Relaxed structures: CdCO3

In CdCO3, every O atom was replaced by S or Se. Each began in the structure of CdCO3, and the atoms and the lattice relaxed within its symmetry.

CdCO3 (R-3c), relaxed in PBE (CP2K):
{"group": "R-3c", "cell": {"a": 5.011, "c": 16.725}, "sites": [["C", "6a", 0, 0, 0.25], ["Cd", "6b", 0, 0, 0], ["O", "18e", 0, 0.2602, 0.75]]}

CdCS3 (R-3c), unstable to distortion according to a learned potential, relaxed in LDA (GPAW):
{"group": "R-3c", "cell": {"a": 5.935, "c": 18.419}, "sites": [["C", "6a", 0, 0, 0.25], ["Cd", "6b", 0, 0, 0], ["S", "18e", 0, 0.2859, 0.75]]}

CdCS3 (R-3c), unstable to distortion according to a learned potential, relaxed in PBE (CP2K):
{"group": "R-3c", "cell": {"a": 6.065, "c": 19.671}, "sites": [["C", "6a", 0, 0, 0.25], ["Cd", "6b", 0, 0, 0], ["S", "18e", 0, 0.2838, 0.25]]}

CdCSe3 (R-3c), unstable to distortion according to a learned potential, relaxed in LDA (GPAW):
{"group": "R-3c", "cell": {"a": 6.252, "c": 19.349}, "sites": [["C", "6a", 0, 0, 0.25], ["Cd", "6b", 0, 0, 0], ["Se", "18e", 0, 0.2942, 0.75]]}

CdCSe3 (R-3c), unstable to distortion according to a learned potential, relaxed in PBE (CP2K):
{"group": "R-3c", "cell": {"a": 6.409, "c": 20.771}, "sites": [["C", "6a", 0, 0, 0.25], ["Cd", "6b", 0, 0, 0], ["Se", "18e", 0, 0.2925, 0.25]]}
